Relaxed structures: AlBPSb

Biaxial strain was applied to AlBPSb in the (001) plane. Positive strain is tensile. Indices refer to the conventional cell of the ordered crystal (Pm). The atoms and the rest of the lattice relaxed, so that the only stress is the imposed one.

AlBPSb (Pm), relaxed in N12 (VASP):
{"group": "Pm", "cell": {"a": 6.09, "b": 3.664, "c": 6.64, "beta": 90.38}, "sites": [["Al", "1a", 0.0203, 0, 0.9381], ["Al", "1a", 0.4749, 0, 0.6235], ["B", "1b", 0.5255, 0.5, 0.0791], ["B", "1b", 0.9763, 0.5, 0.3668], ["P", "1a", 0.4098, 0, 0.9649], ["P", "1b", 0.8522, 0.5, 0.0967], ["Sb", "1a", 0.8927, 0, 0.5511], ["Sb", "1b", 0.348, 0.5, 0.3799]]}

AlBPSb (Pm), relaxed in SCAN (VASP):
{"group": "Pm", "cell": {"a": 6.186, "b": 3.717, "c": 6.688, "beta": 90.6}, "sites": [["Al", "1a", 0.0186, 0, 0.9397], ["Al", "1a", 0.4778, 0, 0.6185], ["B", "1b", 0.526, 0.5, 0.0801], ["B", "1b", 0.9769, 0.5, 0.3692], ["P", "1a", 0.4093, 0, 0.9607], ["P", "1b", 0.8526, 0.5, 0.0986], ["Sb", "1a", 0.8909, 0, 0.5524], ["Sb", "1b", 0.3475, 0.5, 0.3807]]}

AlBPSb (Pm), -1% biaxial strain in the (001) plane, relaxed in r2SCAN (VASP):
{"group": "Pm", "cell": {"a": 6.14, "b": 3.685, "c": 6.735, "beta": 90.69}, "sites": [["Al", "1a", 0.0169, 0, 0.9393], ["Al", "1a", 0.4785, 0, 0.6202], ["B", "1b", 0.5242, 0.5, 0.0794], ["B", "1b", 0.9779, 0.5, 0.3691], ["P", "1a", 0.408, 0, 0.9599], ["P", "1b", 0.8517, 0.5, 0.0998], ["Sb", "1a", 0.8928, 0, 0.5528], ["Sb", "1b", 0.3496, 0.5, 0.3795]]}

AlBPSb (Pm), -1% biaxial strain in the (001) plane, relaxed in PBEsol (VASP):
{"group": "Pm", "cell": {"a": 6.103, "b": 3.643, "c": 6.777, "beta": 90.79}, "sites": [["Al", "1a", 0.0171, 0, 0.9376], ["Al", "1a", 0.4771, 0, 0.6251], ["B", "1b", 0.5245, 0.5, 0.0785], ["B", "1b", 0.9767, 0.5, 0.367], ["P", "1a", 0.4095, 0, 0.9634], ["P", "1b", 0.8506, 0.5, 0.1008], ["Sb", "1a", 0.895, 0, 0.5525], ["Sb", "1b", 0.3491, 0.5, 0.3752]]}

AlBPSb (Pm), -2% biaxial strain in the (001) plane, relaxed in r2SCAN (VASP):
{"group": "Pm", "cell": {"a": 6.078, "b": 3.648, "c": 6.793, "beta": 90.71}, "sites": [["Al", "1a", 0.0157, 0, 0.9377], ["Al", "1a", 0.4769, 0, 0.6223], ["B", "1b", 0.5244, 0.5, 0.0793], ["B", "1b", 0.9774, 0.5, 0.3686], ["P", "1a", 0.4079, 0, 0.9593], ["P", "1b", 0.8526, 0.5, 0.1015], ["Sb", "1a", 0.8937, 0, 0.5537], ["Sb", "1b", 0.351, 0.5, 0.3777]]}

AlBPSb (Pm), -2% biaxial strain in the (001) plane, relaxed in PBEsol (VASP):
{"group": "Pm", "cell": {"a": 6.041, "b": 3.606, "c": 6.842, "beta": 90.81}, "sites": [["Al", "1a", 0.0155, 0, 0.936], ["Al", "1a", 0.4752, 0, 0.6272], ["B", "1b", 0.5247, 0.5, 0.0782], ["B", "1b", 0.9766, 0.5, 0.3665], ["P", "1a", 0.4092, 0, 0.9627], ["P", "1b", 0.8516, 0.5, 0.1027], ["Sb", "1a", 0.896, 0, 0.5535], ["Sb", "1b", 0.3508, 0.5, 0.3731]]}

AlBPSb (Pm), -3% biaxial strain in the (001) plane, relaxed in r2SCAN (VASP):
{"group": "Pm", "cell": {"a": 6.015, "b": 3.611, "c": 6.849, "beta": 90.72}, "sites": [["Al", "1a", 0.0146, 0, 0.9361], ["Al", "1a", 0.4751, 0, 0.6248], ["B", "1b", 0.5245, 0.5, 0.0788], ["B", "1b", 0.977, 0.5, 0.368], ["P", "1a", 0.4079, 0, 0.9591], ["P", "1b", 0.8535, 0.5, 0.1029], ["Sb", "1a", 0.8946, 0, 0.5544], ["Sb", "1b", 0.3525, 0.5, 0.3759]]}

AlBPSb (Pm), -3% biaxial strain in the (001) plane, relaxed in PBEsol (VASP):
{"group": "Pm", "cell": {"a": 5.98, "b": 3.569, "c": 6.916, "beta": 90.85}, "sites": [["Al", "1a", 0.0135, 0, 0.935], ["Al", "1a", 0.4731, 0, 0.6295], ["B", "1b", 0.5247, 0.5, 0.0774], ["B", "1b", 0.9766, 0.5, 0.3659], ["P", "1a", 0.4091, 0, 0.962], ["P", "1b", 0.8525, 0.5, 0.105], ["Sb", "1a", 0.8975, 0, 0.5551], ["Sb", "1b", 0.3525, 0.5, 0.3701]]}

AlBPSb (Pm), -3% biaxial strain in the (001) plane, relaxed in N12 (VASP):
{"group": "Pm", "cell": {"a": 5.907, "b": 3.554, "c": 6.835, "beta": 90.28}, "sites": [["Al", "1a", 0.017, 0, 0.9315], ["Al", "1a", 0.4662, 0, 0.6325], ["B", "1b", 0.5274, 0.5, 0.0784], ["B", "1b", 0.9753, 0.5, 0.3641], ["P", "1a", 0.4103, 0, 0.9652], ["P", "1b", 0.8564, 0.5, 0.1014], ["Sb", "1a", 0.8939, 0, 0.5529], ["Sb", "1b", 0.3531, 0.5, 0.3739]]}

AlBPSb (Pm), -3% biaxial strain in the (001) plane, relaxed in SCAN (VASP):
{"group": "Pm", "cell": {"a": 6.001, "b": 3.606, "c": 6.847, "beta": 90.69}, "sites": [["Al", "1a", 0.0155, 0, 0.9358], ["Al", "1a", 0.4726, 0, 0.625], ["B", "1b", 0.526, 0.5, 0.0788], ["B", "1b", 0.9761, 0.5, 0.3677], ["P", "1a", 0.4091, 0, 0.9597], ["P", "1b", 0.8547, 0.5, 0.103], ["Sb", "1a", 0.8933, 0, 0.5545], ["Sb", "1b", 0.3521, 0.5, 0.3755]]}

AlBPSb (Pm), -3% biaxial strain in the (001) plane, other dimensions held, relaxed in r2SCAN (VASP):
{"group": "Pm", "cell": {"a": 6.016, "b": 3.611, "c": 6.698, "beta": 90.65}, "sites": [["Al", "1a", 0.0165, 0, 0.9357], ["Al", "1a", 0.4762, 0, 0.6249], ["B", "1b", 0.5244, 0.5, 0.0789], ["B", "1b", 0.9774, 0.5, 0.3675], ["P", "1a", 0.4078, 0, 0.962], ["P", "1b", 0.8525, 0.5, 0.0995], ["Sb", "1a", 0.8933, 0, 0.553], ["Sb", "1b", 0.3514, 0.5, 0.3784]]}

AlBPSb (Pm), -3% biaxial strain in the (001) plane, other dimensions held, relaxed in PBEsol (VASP):
{"group": "Pm", "cell": {"a": 5.98, "b": 3.569, "c": 6.711, "beta": 90.76}, "sites": [["Al", "1a", 0.017, 0, 0.9331], ["Al", "1a", 0.4746, 0, 0.6306], ["B", "1b", 0.5248, 0.5, 0.0781], ["B", "1b", 0.9769, 0.5, 0.3649], ["P", "1a", 0.409, 0, 0.9669], ["P", "1b", 0.8515, 0.5, 0.0993], ["Sb", "1a", 0.8946, 0, 0.552], ["Sb", "1b", 0.3513, 0.5, 0.3751]]}
